Relaxed structures: Cu2MgHfO4

In Cu2MgHfO4, every O atom was replaced by S or Se. Each began in the structure of Cu2MgHfO4, and the atoms and the lattice relaxed within its symmetry.

Cu2MgHfO4 (P-3m1), unstable to distortion according to a learned potential, relaxed in PBEsol (Quantum ESPRESSO):
{"group": "P-3m1", "cell": {"a": 3.264, "c": 11.044}, "sites": [["Cu", "2d", "1/3", "2/3", 0.2475], ["Hf", "1b", 0, 0, 0.5], ["Mg", "1a", 0, 0, 0], ["O", "2d", "1/3", "2/3", 0.0906], ["O", "2d", "1/3", "2/3", 0.4169]]}

Cu2MgHfO4 (P-3m1), unstable to distortion according to a learned potential, relaxed in PBE (CP2K):
{"group": "P-3m1", "cell": {"a": 3.308, "c": 11.225}, "sites": [["Cu", "2d", "1/3", "2/3", 0.2483], ["Hf", "1b", 0, 0, 0.5], ["Mg", "1a", 0, 0, 0], ["O", "2d", "1/3", "2/3", 0.0908], ["O", "2d", "1/3", "2/3", 0.4207]]}

Cu2MgHfS4 (P-3m1), unstable to distortion according to a learned potential, relaxed in PBEsol (Quantum ESPRESSO):
{"group": "P-3m1", "cell": {"a": 3.614, "c": 14.163}, "sites": [["Cu", "2d", "1/3", "2/3", 0.2469], ["Hf", "1b", 0, 0, 0.5], ["Mg", "1a", 0, 0, 0], ["S", "2d", "1/3", "2/3", 0.0997], ["S", "2d", "1/3", "2/3", 0.3966]]}

Cu2MgHfS4 (P-3m1), unstable to distortion according to a learned potential, relaxed in PBE (CP2K):
{"group": "P-3m1", "cell": {"a": 3.709, "c": 14.316}, "sites": [["Cu", "2d", "1/3", "2/3", 0.2474], ["Hf", "1b", 0, 0, 0.5], ["Mg", "1a", 0, 0, 0], ["S", "2d", "1/3", "2/3", 0.0988], ["S", "2d", "1/3", "2/3", 0.3998]]}

Cu2MgHfSe4 (P-3m1), unstable to distortion according to a learned potential, relaxed in PBE (CP2K):
{"group": "P-3m1", "cell": {"a": 3.877, "c": 15.242}, "sites": [["Cu", "2d", "1/3", "2/3", 0.2467], ["Hf", "1b", 0, 0, 0.5], ["Mg", "1a", 0, 0, 0], ["Se", "2d", "1/3", "2/3", 0.0984], ["Se", "2d", "1/3", "2/3", 0.3995]]}
